BePb3S2Te2 (R3m)

BePb3S2Te2 was built from BeCd3S2Te2 (R3m; itself made from BeZn3S4 by substitution) by replacing Cd by Pb.

How was it computed?
We optimised the atoms and lattice with plane-wave r2SCAN in our DFT code, keeping the symmetry. We then ran the hybrid HSE06 (VASP) on the result. For comparison we relaxed it with PBEsol (our DFT code).

Computing times, on virtual CPUs of a shared AMD EPYC server
Method | k-points | One run
r2SCAN (our DFT code) | 7×7×7 | 2.2 min on 1 CPU
r2SCAN (VASP) | 7×7×7 | not given
PBEsol (our DFT code) | 7×7×7 | 88 s on 1 CPU
SCAN (VASP) | 7×7×7 | not given
HSE06 (VASP) | 4×4×4 | not given
HSEsol (our DFT code) | 4×4×4 | 83 s on 2 CPUs
One run is the wall time to compute the 8-atom cell from scratch, at fixed geometry with those k-points, plus any analysis of its bands, orbitals and charges, which differs between methods. Semilocal runs correct the energies, forces and stresses of HSEsol (our DFT code) for a coarse k-mesh, and a single run's time leaves them out.

The cell's proportions changed by 28% as it relaxed. A machine-learned potential finds that this structure, once disturbed, distorts and gains at least 119 meV per atom. Spin-orbit coupling is left out of the properties listed below, though the crystal holds Pb and Te. The formation energy's elemental references include the S8 molecule.

Where are the atoms?
data_BePb3S2Te2
_symmetry_space_group_name_H-M 'R3m'
_symmetry_Int_Tables_number 160
_cell_length_a 4.151
_cell_length_b 4.151
_cell_length_c 53.779
_cell_angle_alpha 90
_cell_angle_beta 90
_cell_angle_gamma 120
loop_
_atom_site_label
_atom_site_fract_x
_atom_site_fract_y
_atom_site_fract_z
Be1 0 0 0.256
S1 0 0 0.8162
S2 0 0 0.2962
Pb1 0 0 0.988
Pb2 0 0 0.7547
Pb3 0 0 0.5081
Te1 0 0 0.0546
Te2 0 0 0.5762

What does the calculation predict?
Property | r2SCAN | HSE06 | PBEsol
Band gap (eV) | 0.65 | 0.92 | 0.39
Formation energy (eV/atom) | −0.417 | n/a | −0.272
Volume per atom (Å³) | 33.45 | n/a | 32.08
Harmonic-mean electron mass (m_e) | 0.685 | n/a | 0.585

In r2SCAN the gap is indirect; the valence edge is mainly S p and Te p. AK13 in the program VASP disagrees on the harmonic-mean electron mass, giving 1.142 m_e.

What is known of its stability?
At 0 K, r2SCAN finds a vibration that is very soft or unstable.